Relaxed structures: ZrPtSSe3

In ZrPtSSe3, one S atom in 4 was replaced by N or I. All runs used one cell of 24 atoms, in which the atoms and the lattice relaxed.

ZrPtSSe3 (P3m1), relaxed in rev-vdW-DF2 (VASP):
{"group": "P3m1", "cell": {"a": 3.705, "c": 11.211}, "sites": [["Pt", "1b", "1/3", "2/3", 0.4931], ["S", "1c", "2/3", "1/3", 0.3877], ["Se", "1a", 0, 0, 0.148], ["Se", "1a", 0, 0, 0.61], ["Se", "1c", "2/3", "1/3", 0.8577], ["Zr", "1b", "1/3", "2/3", 0.0035]]}

N substituting for S in ZrPtSSe3 (P3m1), 1 in 4, relaxed in rev-vdW-DF2 (VASP):
{"group": "P3m1", "cell": {"a": 7.35, "c": 11.128}, "sites": [["N", "1a", 0, 0, 0.4226], ["Pt", "1b", "1/3", "2/3", 0.4912], ["Pt", "3d", 0.3208, 0.1604, 0.4883], ["S", "3d", 0.003, 0.5015, 0.3824], ["Se", "1a", 0, 0, 0.8557], ["Se", "1c", "2/3", "1/3", 0.1502], ["Se", "1c", "2/3", "1/3", 0.5987], ["Se", "3d", 0.1663, 0.3327, 0.1513], ["Se", "3d", 0.1667, 0.3335, 0.6104], ["Se", "3d", 0.5001, 0.0002, 0.8562], ["Zr", "1b", "1/3", "2/3", 0.0036], ["Zr", "3d", 0.333, 0.1665, 0.0041]]}

I substituting for S in ZrPtSSe3 (P3m1), 1 in 4, relaxed in rev-vdW-DF2 (VASP):
{"group": "P3m1", "cell": {"a": 7.446, "c": 11.466}, "sites": [["I", "1a", 0, 0, 0.3654], ["Pt", "1b", "1/3", "2/3", 0.5019], ["Pt", "3d", 0.3431, 0.1715, 0.5049], ["S", "3d", 0.5012, 0.0025, 0.4001], ["Se", "1a", 0, 0, 0.8546], ["Se", "1c", "2/3", "1/3", 0.1385], ["Se", "1c", "2/3", "1/3", 0.6247], ["Se", "3d", 0.1672, 0.3343, 0.6166], ["Se", "3d", 0.1685, 0.337, 0.1364], ["Se", "3d", 0.5007, 0.0013, 0.8528], ["Zr", "1b", "1/3", "2/3", 0.9933], ["Zr", "3d", 0.3339, 0.1669, 0.9964]]}
